Relaxed structures from a DFT study of interstitial O in CaF2 (Fm-3m)

They can include metastable forms and reference structures, such as a clean host or a free molecule. Learned potentials proposed many of the starting structures, and made any amorphous part.

A periodic cell (Ca20F40O, charge -2), relaxed in r2SCAN:
61
Lattice="-2.7192 5.4383 8.1575 8.1575 5.4383 2.7192 -8.1575 5.4383 -2.7192" pbc="T T T"
O -6.909 6.682 -1.466
Ca -5.528 5.588 -0.097
Ca -2.782 2.71 -0.009
Ca -2.866 8.157 -0.02
Ca -0.015 10.871 0.005
F -5.39 8.194 0.054
F -1.38 4.056 1.32
F 1.266 4.176 1.271
F -1.372 6.792 1.303
F 1.352 6.754 1.341
F 1.35 9.389 1.331
F -4.111 4.034 1.352
F -3.993 6.682 1.422
F 4.055 6.781 1.359
F -1.376 9.496 1.354
F -3.981 9.611 1.447
F -6.88 6.698 1.485
Ca -5.441 8.138 2.549
Ca 0.163 2.618 2.628
Ca 2.699 5.287 2.706
Ca -2.704 5.363 2.695
Ca -0.01 8.132 2.673
Ca -2.696 10.909 2.737
F -4.087 6.783 4.045
F -1.39 6.779 4.008
F 1.314 6.784 4.048
F -6.799 9.474 4.049
F 1.316 9.495 4.041
F -1.398 4.055 4.077
F 1.251 4.146 4.144
F 3.996 6.779 4.06
F 6.661 6.804 4.063
F -9.52 9.483 4.063
F -4.087 9.491 4.053
F -1.381 9.489 4.071
F -4.1 12.236 4.051
F -1.364 12.217 4.094
Ca -0.048 5.438 5.435
Ca -2.752 8.134 5.407
Ca 2.661 8.145 5.396
Ca -5.445 10.829 5.373
Ca -2.728 13.587 5.424
Ca -0.031 10.811 5.47
F -1.41 6.783 6.667
F -6.674 12.155 6.704
F -4.072 12.218 6.746
F -4.122 6.798 6.768
F 1.329 6.766 6.768
F -6.819 9.506 6.765
F -4.117 9.497 6.763
F -1.413 9.483 6.782
F 1.346 9.492 6.761
F 4.057 9.491 6.772
F -1.369 12.217 6.79
F 1.354 12.221 6.806
Ca -2.772 10.88 8.114
Ca 2.722 10.88 8.107
Ca 0.003 13.568 8.153
Ca -0.1 8.057 8.316
F 1.417 9.592 9.403
F 4.05 9.475 9.478

A periodic cell (Ca20F40O), relaxed in r2SCAN:
61
Lattice="-2.7192 5.4383 8.1575 8.1575 5.4383 2.7192 -8.1575 5.4383 -2.7192" pbc="T T T"
F -4.09 4.027 -1.359
O -6.672 6.944 -1.228
F -5.808 7.791 -0.37
Ca -2.719 2.681 -0.017
Ca -5.403 5.374 0.035
Ca -2.769 8.107 -0.04
F 1.287 4.221 1.285
F -1.386 6.779 1.35
F 1.333 6.872 1.334
F -4.123 9.478 1.316
F -1.401 9.475 1.314
F 1.327 9.606 1.334
F -4.071 4.028 1.362
F -1.396 4.057 1.352
F -4.078 6.746 1.37
F 4.058 6.774 1.355
F -6.887 6.723 1.473
Ca -2.732 5.424 2.719
Ca 2.686 5.422 2.683
Ca -5.48 8.123 2.688
Ca -0.02 8.155 2.699
Ca -2.735 10.839 2.678
Ca -0.06 2.762 2.762
F 1.346 6.777 4.045
F 6.863 6.762 4.049
F -4.082 9.47 4.037
F -1.381 9.503 4.046
F -4.102 12.198 4.042
F -1.415 12.227 4.041
F -1.401 4.09 4.091
F 1.308 4.094 4.096
F -4.095 6.779 4.061
F -1.369 6.793 4.091
F 4.091 6.761 4.056
F -9.547 9.486 4.056
F -6.817 9.502 4.066
F 1.352 9.474 4.052
Ca -0.02 5.437 5.447
Ca -2.735 8.135 5.425
Ca 2.711 8.123 5.405
Ca -5.43 10.825 5.391
Ca -0.045 10.845 5.434
Ca -2.747 13.563 5.411
F 1.362 9.518 6.745
F -6.693 12.141 6.707
F -4.101 6.765 6.764
F 1.341 6.797 6.753
F -4.092 9.487 6.777
F -1.381 9.482 6.763
F 4.057 9.489 6.778
F -4.071 12.222 6.763
F -1.369 12.219 6.771
F 1.339 12.23 6.828
F -1.391 6.768 6.863
Ca 0.038 8.195 8.096
Ca -2.756 10.893 8.12
Ca 2.697 10.868 8.125
Ca -0.017 13.592 8.147
F 1.369 9.521 9.466
F 4.047 9.479 9.483
Ca 5.364 10.799 10.805

A periodic cell (Ca20F40O, atomic moments summing to 1.7 μB), relaxed in r2SCAN:
61
Lattice="-2.7192 5.4383 8.1575 8.1575 5.4383 2.7192 -8.1575 5.4383 -2.7192" pbc="T T T"
F -6.794 6.802 -1.394
Ca -2.719 2.718 -0.004
Ca -5.407 5.409 -0.038
Ca -0.001 5.432 0.002
Ca -2.72 8.157 -0.004
F -4.075 4.069 1.348
F -1.358 4.074 1.339
F -6.721 6.705 1.259
F -4.062 6.794 1.344
F 1.362 4.078 1.351
F 4.073 4.078 1.36
F -1.354 6.798 1.353
F 1.356 6.798 1.363
F 4.076 6.8 1.374
F -4.093 9.508 1.357
F -1.373 9.518 1.367
F 1.355 9.512 1.388
Ca 0.015 2.711 2.684
Ca 2.721 5.444 2.712
Ca -2.731 5.452 2.697
Ca -5.452 8.119 2.698
O -8.154 8.159 2.717
Ca -0.005 8.152 2.727
Ca -2.741 10.864 2.72
Ca 8.127 5.467 2.751
F -1.389 4.124 4.019
F 1.358 4.085 4.054
F -4.082 6.794 4.074
F -1.373 6.811 4.074
F 1.351 6.78 4.083
F 4.075 6.791 4.08
F 6.777 6.805 4.098
F -6.803 9.511 4.079
F -4.098 9.51 4.067
F -1.362 9.533 4.077
F 1.368 9.48 4.087
F -4.061 12.241 4.085
F -1.353 12.239 4.073
F -9.594 9.607 4.174
Ca -0.034 5.451 5.446
Ca 2.725 8.145 5.441
Ca -2.724 8.169 5.43
Ca -5.416 10.887 5.433
Ca 0.035 10.861 5.425
Ca -2.705 13.631 5.451
F -4.082 6.806 6.803
F -1.368 6.833 6.783
F 1.361 6.781 6.795
F -6.778 9.508 6.772
F -4.074 9.522 6.791
F -1.35 9.534 6.788
F 1.373 9.501 6.797
F 4.082 9.519 6.797
F -6.785 12.233 6.784
F -4.064 12.244 6.795
F -1.358 12.229 6.816
F 1.389 12.189 6.852
Ca 0.004 8.161 8.145
Ca 2.732 10.862 8.174
Ca -0.014 13.601 8.187
F 4.063 9.519 9.527

A periodic cell (Ca20F40O, charge +2), relaxed in r2SCAN:
61
Lattice="-2.7192 5.4383 8.1575 8.1575 5.4383 2.7192 -8.1575 5.4383 -2.7192" pbc="T T T"
F -4.097 4.1 -1.339
F -4.245 6.826 -1.323
Ca -2.747 2.815 -0.004
Ca 0.009 5.45 0.013
Ca -2.806 8.071 0.031
O 0.132 1.663 0.063
Ca -5.403 5.372 0.084
F 1.276 1.521 1.228
F -6.802 6.824 1.225
F -4.062 4.076 1.392
F -1.361 4.082 1.391
F 1.398 4.116 1.391
F 4.131 4.14 1.377
F -4.087 6.755 1.428
F -1.338 6.786 1.425
F 1.403 6.826 1.357
F -1.453 9.423 1.423
F -4.102 9.499 1.363
F 1.372 9.515 1.415
Ca 2.785 5.483 2.723
Ca -5.435 8.152 2.726
Ca 0 2.885 2.822
Ca -2.702 5.462 2.781
Ca 0.024 8.103 2.803
Ca -2.785 10.829 2.751
F 6.997 6.849 3.99
F -9.474 9.47 4.039
F -1.384 12.265 3.954
F -1.354 4.124 4.134
F 1.394 4.113 4.114
F 1.432 6.781 4.098
F 4.223 6.811 4.075
F -6.785 9.517 4.1
F -4.11 9.535 4.085
F -1.361 9.549 4.066
F 1.363 9.505 4.107
F -4.134 12.204 4.085
F -4.055 6.832 4.165
F -1.319 6.824 4.243
Ca 0.079 5.416 5.45
Ca 2.744 8.15 5.443
Ca -2.725 8.278 5.393
Ca -0.004 10.914 5.384
Ca -2.741 13.521 5.375
Ca -5.492 10.893 5.464
F 1.363 12.231 6.739
F 1.279 6.848 6.823
F -4.082 9.51 6.797
F -1.325 9.543 6.787
F 4.102 9.512 6.788
F 1.412 9.575 6.76
F -4.136 12.201 6.834
F -1.376 12.241 6.761
F -3.921 6.787 6.913
F -1.411 6.908 6.961
Ca 2.735 10.876 8.105
Ca 0.059 13.555 8.146
Ca -2.81 15.74 8.125
Ca 0.129 8.355 8.151
F 3.992 9.38 9.431
F 1.482 12.268 9.487

A periodic cell (Ca20F40O, charge +2, atomic moments summing to 1.9 μB), relaxed in r2SCAN:
61
Lattice="-2.7192 5.4383 8.1575 8.1575 5.4383 2.7192 -8.1575 5.4383 -2.7192" pbc="T T T"
F -4.284 6.792 -1.353
F -4.059 4.051 -1.34
Ca -2.701 2.708 -0.027
Ca -2.793 8.103 0.022
Ca -5.342 5.315 0.103
O 0.393 2.352 0.419
F 1.228 1.53 1.211
F -6.81 6.788 1.179
F -3.992 4.032 1.387
F -1.309 4.045 1.395
F 1.376 4.008 1.363
F -4.089 6.753 1.397
F -1.362 6.784 1.393
F 1.375 6.789 1.366
F -4.104 9.496 1.366
F -1.405 9.472 1.357
F 1.357 9.66 1.362
Ca 2.782 5.483 2.744
Ca -5.442 8.147 2.714
Ca 0.016 8.147 2.739
Ca -2.708 5.46 2.769
Ca -2.751 10.804 2.765
Ca -0.119 2.833 2.955
F 1.361 4.104 4.084
F -4.066 6.814 4.094
F 1.415 6.789 4.083
F 4.191 6.771 4.076
F 6.927 6.75 4.1
F -9.535 9.479 4.066
F -6.806 9.515 4.084
F -4.097 9.491 4.1
F -1.349 9.515 4.085
F 1.392 9.483 4.086
F -4.093 12.186 4.087
F -1.403 12.237 4.078
F -1.407 4.132 4.174
F -1.318 6.812 4.156
Ca 2.789 8.133 5.426
Ca -2.717 8.171 5.425
Ca 0.007 10.889 5.396
Ca -2.782 13.544 5.447
Ca 0.049 5.44 5.456
Ca -5.461 10.844 5.451
F 1.444 9.581 6.72
F 1.342 12.251 6.734
F -4.032 6.749 6.825
F 1.391 6.814 6.785
F -4.036 9.484 6.829
F -1.316 9.504 6.818
F 4.093 9.508 6.8
F -4.174 12.198 6.822
F -1.387 12.219 6.787
F -1.338 6.775 6.906
Ca 0.231 8.285 8.03
Ca -2.84 16.061 8.049
Ca -2.742 10.927 8.147
Ca 2.735 10.912 8.121
Ca 0.001 13.585 8.144
F 3.983 9.424 9.474
F 1.358 9.554 9.508
F 1.386 12.247 9.493

A periodic cell (Ca20F40O, charge -1, atomic moments summing to 0.9 μB), relaxed in r2SCAN:
61
Lattice="-2.7192 5.4383 8.1575 8.1575 5.4383 2.7192 -8.1575 5.4383 -2.7192" pbc="T T T"
O -6.871 6.732 -1.427
F -5.631 7.959 -0.19
Ca -2.757 2.705 -0.006
Ca -5.454 5.522 -0.012
Ca -2.814 8.13 -0.036
F -1.385 4.051 1.337
F 1.265 4.214 1.267
F -1.377 6.787 1.323
F 1.344 6.817 1.338
F -1.39 9.488 1.329
F 1.333 9.495 1.334
F -4.103 4.05 1.351
F -4.019 6.727 1.41
F 4.056 6.782 1.364
F -4.065 9.53 1.365
F -6.895 6.699 1.5
Ca -5.463 8.122 2.62
Ca 0.09 2.707 2.71
Ca -2.71 5.391 2.708
Ca 2.688 5.354 2.691
Ca -0.013 8.145 2.685
Ca -2.727 10.868 2.693
F -1.376 6.783 4.047
F 1.332 6.786 4.045
F -4.086 9.475 4.035
F -4.098 12.214 4.043
F -1.374 4.059 4.071
F 1.299 4.134 4.136
F -4.09 6.775 4.059
F 4.037 6.772 4.061
F 6.749 6.776 4.052
F -9.531 9.492 4.062
F -6.809 9.486 4.06
F -1.384 9.493 4.057
F 1.332 9.489 4.051
F -1.387 12.213 4.057
Ca -0.03 5.441 5.439
Ca -2.74 8.129 5.414
Ca 2.682 8.14 5.407
Ca -5.434 10.826 5.374
Ca -2.725 13.575 5.407
Ca -0.042 10.819 5.463
F -6.664 12.138 6.698
F -4.108 6.788 6.777
F -1.4 6.774 6.758
F 1.33 6.783 6.766
F -6.822 9.495 6.785
F -4.107 9.496 6.764
F -1.4 9.473 6.781
F 1.344 9.495 6.777
F 4.063 9.489 6.778
F -4.065 12.234 6.751
F -1.366 12.219 6.778
F 1.351 12.227 6.827
Ca -2.768 10.892 8.112
Ca 2.712 10.876 8.121
Ca -0.01 13.582 8.157
Ca -0.013 8.143 8.251
F 4.069 9.491 9.486
F 1.414 9.571 9.452
Ca 5.387 10.831 10.836

A periodic cell (Ca20F40O, charge +1, atomic moments summing to 0.9 μB), relaxed in r2SCAN:
61
Lattice="-2.7192 5.4383 8.1575 8.1575 5.4383 2.7192 -8.1575 5.4383 -2.7192" pbc="T T T"
F -6.815 6.993 -1.391
F -4.062 4.057 -1.326
F -4.238 6.795 -1.347
Ca -2.692 2.693 0.009
Ca 0.011 5.438 0.018
Ca -2.791 8.085 0.01
Ca -5.364 5.33 0.088
O 0.37 1.926 0.322
F -6.793 6.805 1.21
F -4.03 4.037 1.384
F -1.359 4.081 1.394
F 1.398 4.115 1.4
F -4.089 6.752 1.396
F -1.359 6.782 1.372
F 1.374 6.85 1.369
F -1.422 9.438 1.361
F -4.102 9.49 1.356
F 1.346 9.631 1.367
Ca 2.742 5.465 2.72
Ca 0.006 8.141 2.741
Ca -5.442 8.157 2.719
Ca -2.748 10.837 2.747
Ca -0.083 2.852 2.849
Ca -2.708 5.452 2.758
F 1.359 4.095 4.114
F -4.07 6.818 4.097
F -1.342 6.809 4.1
F 1.384 6.794 4.091
F 4.116 6.774 4.076
F -9.532 9.497 4.071
F -6.804 9.527 4.1
F -4.092 9.504 4.095
F -1.351 9.529 4.07
F 1.378 9.495 4.087
F -4.075 12.202 4.089
F -1.365 12.261 4.1
F -1.384 4.125 4.15
F 6.797 6.76 4.182
Ca 2.765 8.136 5.434
Ca -2.699 8.178 5.431
Ca 0.005 10.91 5.395
Ca -2.748 13.544 5.433
Ca 0.045 5.453 5.457
Ca -5.451 10.853 5.461
F 1.419 9.581 6.738
F 1.349 12.257 6.745
F -4.022 6.736 6.822
F 1.419 6.833 6.822
F -1.224 6.854 6.761
F -4.054 9.475 6.82
F 4.093 9.511 6.798
F -1.319 9.563 6.781
F -4.136 12.187 6.819
F -1.374 12.244 6.811
Ca 0.137 8.315 8.065
Ca 2.731 10.906 8.121
Ca -2.868 16.022 8.074
Ca 0.011 13.593 8.158
F 3.988 9.401 9.459
F 1.387 9.549 9.508
F 1.395 12.245 9.493

A periodic cell (Ca20F40O, charge +1, atomic moments summing to 0.9 μB), relaxed in r2SCAN:
61
Lattice="-2.7192 5.4383 8.1575 8.1575 5.4383 2.7192 -8.1575 5.4383 -2.7192" pbc="T T T"
F -6.733 6.791 -1.37
Ca 0.02 0.052 0.011
Ca -2.725 2.733 -0.005
Ca -5.452 5.408 -0.003
Ca 0.105 5.3 0.101
Ca -3.003 8.243 0.202
F -4.078 4.091 1.346
F -1.413 6.754 1.308
F -1.434 9.519 1.324
F 1.309 9.513 1.346
F -1.334 4.042 1.358
F 1.436 4.036 1.398
F 4.083 4.114 1.399
F -6.816 6.78 1.355
F -4.179 6.796 1.415
F 1.322 6.783 1.367
F 4.043 6.817 1.365
F -4.194 9.603 1.468
Ca 0.04 2.699 2.701
Ca -2.74 5.447 2.702
Ca -0.042 8.167 2.707
Ca 2.699 5.499 2.755
Ca -5.522 8.153 2.76
Ca -2.736 10.911 2.755
F -1.31 4.134 4.002
F -9.531 9.541 4.039
F -1.328 12.247 4.042
F 1.338 4.088 4.076
F -4.108 6.806 4.081
F -1.394 6.824 4.051
F 1.342 6.83 4.073
F 4.089 6.832 4.11
F 6.81 6.79 4.077
F -6.879 9.501 4.059
F -4.119 9.509 4.089
F -1.387 9.535 4.069
F 1.352 9.506 4.067
F -4.08 12.252 4.174
Ca -2.561 13.68 5.269
Ca -0.015 5.483 5.404
Ca -2.738 8.168 5.431
Ca 2.718 8.168 5.445
Ca -5.544 10.785 5.354
Ca -0.005 10.847 5.426
F -4.097 6.826 6.795
F -1.36 6.813 6.792
F 1.359 6.786 6.786
F -6.842 9.505 6.772
F -1.34 9.479 6.818
F 1.371 9.518 6.805
F 4.094 9.528 6.781
F -4.089 9.6 6.795
F -3.929 12.025 6.751
F -6.669 12.241 6.819
F -1.368 12.191 6.765
F 1.306 12.236 6.802
O -3.651 13.301 7.399
Ca 2.667 10.935 8.124
Ca -0.068 13.584 8.149
Ca 0.053 8.14 8.152
F 4.09 9.656 9.434

A periodic cell (Ca20F40O, atomic moments summing to 1.7 μB), relaxed in r2SCAN:
61
Lattice="-2.7192 5.4383 8.1575 8.1575 5.4383 2.7192 -8.1575 5.4383 -2.7192" pbc="T T T"
Ca -8.116 5.434 -2.67
F -4.075 4.064 -1.31
F -6.795 6.806 -1.308
F -4.099 6.78 -1.312
Ca -2.724 2.69 0.044
Ca -0.04 5.425 0.046
Ca -2.728 8.093 0.049
O -0.192 8.322 0.047
Ca -5.427 5.44 0.078
F -1.373 4.035 1.398
F -4.085 4.056 1.417
F 1.351 4.084 1.4
F 4.085 4.059 1.414
F -6.81 6.79 1.412
F -4.09 6.781 1.424
F 1.337 6.796 1.411
F 4.053 6.789 1.397
F -4.077 9.493 1.402
F -1.376 9.505 1.441
F -1.417 6.705 1.49
F 1.417 9.559 1.492
Ca -0.004 2.705 2.754
Ca -2.745 5.4 2.798
Ca 2.725 5.416 2.759
Ca -5.447 8.146 2.765
Ca -0.003 8.141 2.81
Ca -2.737 10.867 2.769
F -9.459 9.564 4.046
F -1.366 4.057 4.103
F 1.361 4.069 4.114
F -4.098 6.786 4.133
F 1.37 6.791 4.114
F 4.073 6.778 4.118
F 6.8 6.76 4.125
F -6.8 9.5 4.111
F -4.085 9.502 4.121
F -1.372 9.507 4.131
F -4.087 12.223 4.096
F -1.368 12.221 4.123
F -1.366 6.788 4.155
F 1.348 9.507 4.161
Ca -2.723 13.574 5.448
Ca 0.015 5.444 5.459
Ca -2.73 8.144 5.496
Ca 2.711 8.147 5.488
Ca -5.468 10.837 5.462
Ca -0.014 10.867 5.489
F -4.083 6.76 6.85
F 1.352 6.792 6.839
F -4.093 9.474 6.842
F -1.376 9.524 6.847
F -4.139 12.145 6.764
F -1.385 12.24 6.84
F 1.334 12.233 6.847
F -1.357 6.808 6.855
F 1.345 9.514 6.853
F 4.054 9.499 6.86
Ca -0.006 8.158 8.206
Ca 2.689 10.882 8.2
Ca -0.025 13.612 8.206
F 4.06 9.509 9.536

A periodic cell (Ca20F40O, atomic moments summing to 1.7 μB), relaxed in r2SCAN:
61
Lattice="-2.7192 5.4383 8.1575 8.1575 5.4383 2.7192 -8.1575 5.4383 -2.7192" pbc="T T T"
F -6.804 6.815 -1.378
Ca -2.721 2.731 -0.023
Ca -5.43 5.497 -0.001
Ca -2.683 8.189 -0.031
F -4.063 4.11 1.343
F -1.364 4.1 1.33
F -1.317 6.819 1.349
F -6.89 6.869 1.283
F -3.967 6.873 1.273
F -4.074 9.544 1.339
F 1.361 4.102 1.35
F 4.082 4.093 1.363
F 1.379 6.821 1.352
F -1.349 9.54 1.353
F 1.366 9.552 1.362
Ca -5.433 8.133 2.648
Ca -0.023 2.753 2.686
Ca -2.677 5.458 2.7
Ca 2.726 5.464 2.717
Ca 0.015 8.181 2.71
Ca -2.737 10.89 2.701
O -5.414 5.568 2.808
F -1.33 4.101 4.068
F 1.373 4.103 4.059
F -4.049 6.813 4.081
F -1.349 6.814 4.068
F 1.373 6.84 4.081
F 4.071 6.843 4.074
F 6.789 6.814 4.053
F -9.501 9.529 4.073
F -6.784 9.503 4.051
F -4.087 9.499 4.051
F -1.367 9.53 4.063
F 1.355 9.553 4.069
F -4.08 12.238 4.072
F -1.38 12.244 4.057
Ca 0.023 5.452 5.429
Ca -2.716 8.176 5.434
Ca -5.434 10.879 5.412
Ca -0.029 10.886 5.419
Ca -2.682 13.589 5.441
Ca 2.724 8.208 5.468
F -4.08 6.801 6.767
F -1.358 6.803 6.778
F 1.362 6.803 6.792
F -6.799 9.546 6.793
F -4.083 9.527 6.782
F -1.381 9.531 6.789
F 1.272 9.476 6.848
F 4.18 9.47 6.845
F -4.062 12.239 6.781
F -1.333 12.242 6.801
F -6.784 12.252 6.771
F 1.353 12.267 6.79
Ca -2.712 5.455 8.143
Ca 2.725 10.841 8.145
Ca -2.712 10.891 8.148
Ca -0.019 8.157 8.164
Ca 0.004 13.632 8.163
F 4.105 9.528 9.509
F 1.372 12.244 9.486

A periodic cell (Ca20F40O, charge -2), relaxed in r2SCAN:
61
Lattice="-2.7192 5.4383 8.1575 8.1575 5.4383 2.7192 -8.1575 5.4383 -2.7192" pbc="T T T"
F -6.816 6.733 -1.386
Ca -2.706 2.687 -0.079
Ca -5.365 5.435 0.042
Ca -2.773 7.973 -0.011
F -3.973 9.472 1.199
F -4.09 3.929 1.331
F -1.381 4.023 1.301
F 1.312 4.014 1.315
F -6.905 6.723 1.315
O -4.082 6.732 1.327
F -1.268 6.727 1.316
F 1.386 6.704 1.316
F 1.366 9.436 1.323
F -1.362 9.463 1.34
Ca -2.811 5.437 2.636
Ca -5.365 8.092 2.6
Ca -0.069 2.624 2.667
Ca -0.027 8.136 2.663
F -5.439 10.834 2.704
Ca -2.863 10.815 2.681
Ca 2.719 5.365 2.785
F 1.295 3.92 3.935
F 1.275 6.807 3.938
F 4.151 6.809 3.944
F -1.357 6.724 4.046
F 6.777 6.719 4.043
F -1.407 12.154 4.046
F -1.357 4.012 4.059
F -6.887 9.342 4.098
F -3.977 9.339 4.098
F 1.37 9.45 4.055
F -9.518 9.457 4.062
F -1.35 9.454 4.051
F -4.012 12.272 4.131
F -4.089 6.707 4.159
Ca -5.45 10.79 5.221
Ca 0.133 5.347 5.379
Ca -2.68 8.038 5.424
Ca 2.71 7.974 5.394
Ca 0.005 10.803 5.39
Ca -2.706 13.575 5.428
F -4.056 9.446 6.733
F -6.771 9.461 6.748
F -6.793 12.142 6.655
F -4.074 12.131 6.749
F -4.074 6.712 6.803
F -1.372 6.698 6.783
F 1.235 6.821 6.8
F -1.358 9.449 6.762
F 1.347 9.436 6.752
F 4.052 9.452 6.763
F 1.358 12.132 6.755
F -1.357 12.172 6.759
Ca -2.721 10.81 8.109
Ca 2.693 10.779 8.129
Ca -2.728 16.226 8.147
Ca -0.037 8.108 8.154
Ca -0.002 13.498 8.155
F 1.309 9.448 9.46
F 4.07 9.443 9.491
F 1.365 12.16 9.473

A periodic cell (Ca39F78O, charge -2), relaxed in r2SCAN:
118
Lattice="-8.1575 5.4383 8.1575 -8.1575 -8.1575 5.4383 8.1575 5.4383 8.1575" pbc="T T T"
F -1.384 -1.38 1.372
Ca -2.723 0.006 2.714
F -4.08 -4.074 4.048
F -1.371 -1.37 4.073
F -4.094 -1.347 4.087
F -1.379 1.337 4.085
F -4.093 1.359 4.077
F 1.293 1.286 4.223
Ca 2.728 2.724 5.294
Ca -2.72 -2.714 5.412
Ca -2.703 2.707 5.41
Ca -8.116 -8.122 5.482
Ca -5.447 -0.007 5.459
Ca -0.021 -0.023 5.452
Ca -5.525 -5.524 5.624
O -6.883 -6.885 6.719
F -3.994 -3.991 6.706
F -6.87 -3.939 6.735
F -1.374 -1.371 6.811
F -6.803 -1.327 6.801
F -4.088 -1.347 6.805
F -1.371 1.348 6.807
F -6.805 1.368 6.798
F -4.079 1.356 6.793
F 1.358 1.351 6.833
F -6.786 4.069 6.774
F -4.066 4.059 6.768
F -1.353 4.057 6.797
F 1.361 4.07 6.819
F 4.077 4.08 6.833
Ca -7.979 -5.525 8.079
Ca -2.712 5.414 8.139
F -5.358 -5.359 8.247
Ca -5.431 -2.875 8.172
Ca -8.147 -0.019 8.166
Ca -2.741 -0.012 8.163
Ca -5.443 2.726 8.156
Ca 0.014 2.708 8.151
Ca 2.708 5.414 8.158
F -9.553 -4.075 9.519
F -9.533 -1.356 9.525
F -6.798 -1.372 9.519
F -4.076 -1.341 9.528
F -1.352 -1.35 9.519
F -9.527 1.345 9.519
F -6.802 1.308 9.519
F -4.089 1.357 9.511
F -1.37 1.361 9.508
F 1.363 1.358 9.521
F -6.801 3.948 9.51
F -4.079 4.067 9.493
F -1.351 4.07 9.513
F 1.349 4.074 9.535
F 4.063 4.068 9.535
F -6.897 -4 9.616
F -3.953 -3.959 9.649
Ca -5.522 5.616 10.797
Ca -8.186 -2.715 10.888
Ca -2.675 -2.684 10.928
Ca -10.911 -0.004 10.894
Ca -5.447 -0.025 10.869
Ca 0.011 0.009 10.882
Ca -8.152 2.717 10.868
Ca -2.752 2.735 10.865
Ca 2.711 2.7 10.903
Ca -0.017 5.457 10.878
F -12.239 -1.382 12.223
F -9.525 -1.356 12.241
F -1.358 -1.321 12.246
F -9.516 1.35 12.233
F -6.806 1.338 12.234
F -4.095 1.341 12.226
F -1.388 1.379 12.214
F 1.335 1.371 12.23
F -4.076 4.041 12.242
F -6.819 4.057 12.235
F -1.368 4.09 12.223
F 1.352 4.096 12.234
F -1.345 6.805 12.244
F 1.361 6.802 12.242
F -6.809 -1.367 12.251
F -4.088 -1.363 12.254
F -3.988 6.696 12.33
Ca -8.175 -0.003 13.611
Ca -2.722 0.006 13.61
Ca -5.446 2.729 13.563
Ca -0.022 2.732 13.577
Ca -2.711 5.413 13.613
Ca -0.014 8.164 13.595
F -12.098 -1.427 14.889
F -6.8 1.355 14.949
F -4.098 1.36 14.949
F -1.382 1.365 14.937
F -6.804 4.062 14.942
F -9.492 -1.362 14.961
F -6.808 -1.362 14.959
F -4.136 -1.364 14.96
F -1.491 -1.36 14.959
F -9.508 1.353 14.955
F -4.083 4.062 14.96
F -1.358 4.072 14.967
F -4.076 6.794 14.969
F -1.354 6.786 14.969
F -1.368 9.498 14.952
Ca -11.028 0.007 16.328
Ca -5.449 -0.001 16.312
Ca -8.171 2.704 16.311
Ca -2.708 2.691 16.315
Ca -5.439 5.442 16.297
Ca -2.729 8.156 16.312
F -6.803 4.08 17.618
F -9.495 1.366 17.675
F -6.798 1.358 17.661
F -4.093 1.351 17.661
F -4.079 4.073 17.659
F -4.088 6.794 17.67
Ca -5.442 2.729 19.031
F -6.798 4.082 20.264

A periodic cell (Ca39F78O, atomic moments summing to 1.7 μB), relaxed in r2SCAN:
118
Lattice="-8.1575 5.4383 8.1575 -8.1575 -8.1575 5.4383 8.1575 5.4383 8.1575" pbc="T T T"
F -1.35 -1.378 1.354
Ca -2.694 -0.034 2.691
F -3.998 1.271 3.978
F -4.079 -4.095 4.077
F -4.069 -1.393 4.076
F -1.35 -1.374 4.079
F -1.333 1.347 4.078
F 1.371 1.36 4.082
Ca -5.438 -5.436 5.442
Ca -2.718 -2.731 5.436
Ca -5.4 0.001 5.426
Ca 0.008 -0.004 5.437
O -5.437 2.721 5.439
Ca -2.732 2.676 5.423
Ca 2.72 2.718 5.438
Ca -8.181 -8.125 5.468
F -6.797 -6.787 6.81
F -6.796 -4.072 6.797
F -4.078 -4.081 6.802
F -4.07 -1.371 6.792
F -1.36 -1.36 6.793
F -6.788 -1.348 6.793
F -1.353 1.348 6.793
F -6.796 1.352 6.818
F 1.365 1.358 6.8
F -4.079 4.074 6.811
F -1.376 4.065 6.792
F 1.351 4.073 6.793
F 4.07 4.075 6.796
F -4.043 1.315 6.865
F -6.879 4.167 6.898
Ca 2.717 5.431 8.149
Ca -8.156 -5.433 8.163
Ca -5.437 -2.717 8.155
Ca -8.161 -0.009 8.163
Ca -2.709 -0.013 8.178
Ca -5.453 2.733 8.194
Ca -0.004 2.715 8.151
F -9.531 -4.09 9.514
F -6.801 -4.078 9.518
F -4.082 -4.077 9.517
F -9.522 -1.368 9.519
F -6.803 -1.364 9.517
F -4.084 -1.36 9.516
F -1.357 -1.36 9.523
F -9.52 1.348 9.518
F -6.803 1.358 9.519
F -4.084 1.365 9.536
F -1.36 1.363 9.52
F 1.36 1.362 9.512
F -4.078 4.085 9.52
F -1.361 4.078 9.514
F 1.355 4.076 9.515
F 4.079 4.067 9.506
F -6.797 4.082 9.555
Ca -8.167 -2.731 10.877
Ca -2.726 -2.716 10.879
Ca -10.886 -0.012 10.878
Ca -5.441 -0.003 10.879
Ca -0.001 0.011 10.879
Ca -8.157 2.711 10.884
Ca -2.72 2.72 10.88
Ca 2.72 2.715 10.872
Ca -5.435 5.444 10.886
Ca -0.005 5.433 10.872
F -12.249 -1.378 12.239
F -9.52 -1.367 12.237
F -6.805 -1.365 12.235
F -4.085 -1.359 12.226
F -1.367 -1.346 12.237
F -9.52 1.347 12.236
F -6.796 1.357 12.233
F -4.08 1.36 12.242
F -1.358 1.371 12.238
F 1.361 1.375 12.238
F -6.791 4.076 12.246
F -4.07 4.083 12.24
F -1.356 4.085 12.236
F 1.373 4.096 12.232
F -4.069 6.8 12.239
F -1.342 6.811 12.241
F 1.359 6.802 12.224
Ca -10.871 -2.715 13.599
Ca -8.156 -0.003 13.593
Ca -2.719 0.005 13.59
Ca -5.434 2.721 13.595
Ca 0.01 2.73 13.595
Ca -2.707 5.448 13.595
Ca 0.013 8.199 13.61
F -4.079 -1.367 14.918
F -6.791 1.353 14.936
F -12.231 -1.359 14.956
F -9.515 -1.36 14.959
F -6.798 -1.366 14.954
F -1.367 -1.343 14.964
F -9.516 1.355 14.951
F -4.072 1.36 14.954
F -1.356 1.369 14.954
F -6.793 4.078 14.955
F -4.07 4.082 14.957
F -1.352 4.085 14.955
F -4.072 6.794 14.953
F -1.344 6.809 14.957
F -1.385 9.529 14.957
Ca -10.872 0.003 16.321
Ca -5.423 -0.015 16.279
Ca -8.168 2.731 16.294
Ca -2.714 2.726 16.309
Ca -5.438 5.435 16.317
Ca -2.719 8.151 16.31
F -6.834 1.403 17.606
F -9.524 1.37 17.678
F -4.081 1.367 17.657
F -6.807 4.089 17.68
F -4.09 4.065 17.678
F -4.078 6.791 17.674
Ca -5.478 2.717 19.046
F -6.807 4.11 20.396
